HfVSi2 (R-3m)

HfVSi2 was modelled from HfTaSi2 (R-3m; itself made from TaC by substitution) by replacing Ta by V.

Method
VASP relaxed the cell in r2SCAN, with PBE PAW potentials (Si, V_sv, Hf_pv), a 500 eV cutoff, Gaussian smearing of 0.1 eV. A copy was also relaxed with PBEsol (VASP) and the machine-learned potential PET-OMat-S.

Computing times, on virtual CPUs of a shared server
Method | k-points | One run
r2SCAN (VASP) | 11×11×11 | not given
r2SCAN (GPAW) | 11×11×11 | 2.5 min on 8 CPUs
PBEsol (VASP) | 11×11×11 | not given
TPSS (VASP) | 11×11×11 | not given
PET-OMat-S | n/a | under 1 s on 1 CPU
One run is the wall time to compute the 4-atom cell from scratch, at fixed geometry with those k-points, plus any analysis of its bands, orbitals and charges, which differs between methods.

The cell's proportions changed by 55% as it relaxed. A machine-learned potential finds that this structure, once disturbed, distorts and gains at least 201 meV per atom. The density of states is a broadened average over interpolated bands, and can be 20% or more from the value at the Fermi level itself. The Fermi velocity is from interpolated bands, which at times puts it 10 to 20% too low.

Properties
Method | Formation energy (eV/atom) | Volume per atom (Å³) | Density of states at E_F (states/eV per atom) | Mean Fermi velocity (10⁵ m/s)
r2SCAN | −0.330 | 15.42 | 0.78 | 2.8
PBEsol | −0.410 | 15.21 | 0.82 | 2.7
PET-OMat-S | −0.340 | 15.73 | n/a | n/a

It has no band gap in r2SCAN, and the states at the Fermi level are mainly V d.

Stability
At 0 K, PET-OMat-S finds it unstable against strain.

Structure
The crystal is trigonal (R-3m). Its primitive cell in fractional coordinates:
a, b, c = 4.051, 4.051, 4.929 Å; α, β, γ = 114.26°, 114.26°, 60°
Si 0.7771 0.7771 0.3314
Si 0.2229 0.2229 0.6686
Hf 0 0 0
V 0.5 0.5 0.5